Relaxed structures: HfGeSi2N4O2

In HfGeSi2N4O2, every Ge atom was replaced by Ti, Zr or Pb. Each began in the structure of HfGeSi2N4O2, and the atoms and the lattice relaxed within its symmetry.

HfGeSi2N4O2 (P1), relaxed in PBE (VASP):
10
Lattice="-2.8414 4.7444 -0.0128 -2.8367 -4.7417 -0.109 0.1075 0.0525 5.1801" pbc="T T T"
N -1.951 -2.92 0.456
N -2.084 2.943 0.457
O -1.596 -0.162 1.296
Ge -3.682 2.993 1.335
Hf -3.747 -3.104 1.388
N -3.258 2.515 3.114
N -3.286 -2.365 3.256
O -4.657 0.12 3.455
Si -1.803 -3.014 3.92
Si -1.843 3.243 3.948

HfZrSi2N4O2 (P1), held on the lattice of HfGeSi2N4O2, relaxed in PBE (VASP):
10
Lattice="-2.8416 4.7444 -0.0131 -2.8372 -4.7418 -0.1091 0.1078 0.0524 5.1805" pbc="T T T"
N -2.039 -3.073 0.422
N -2.008 3.066 0.474
O -1.906 0.024 1.236
Zr -0.977 -1.661 1.438
Hf -0.975 1.688 1.507
N -3.087 -2.264 3.184
N -3.084 2.337 3.248
O -4.703 0.048 3.348
Si -4.559 -1.537 3.861
Si -4.572 1.619 3.908
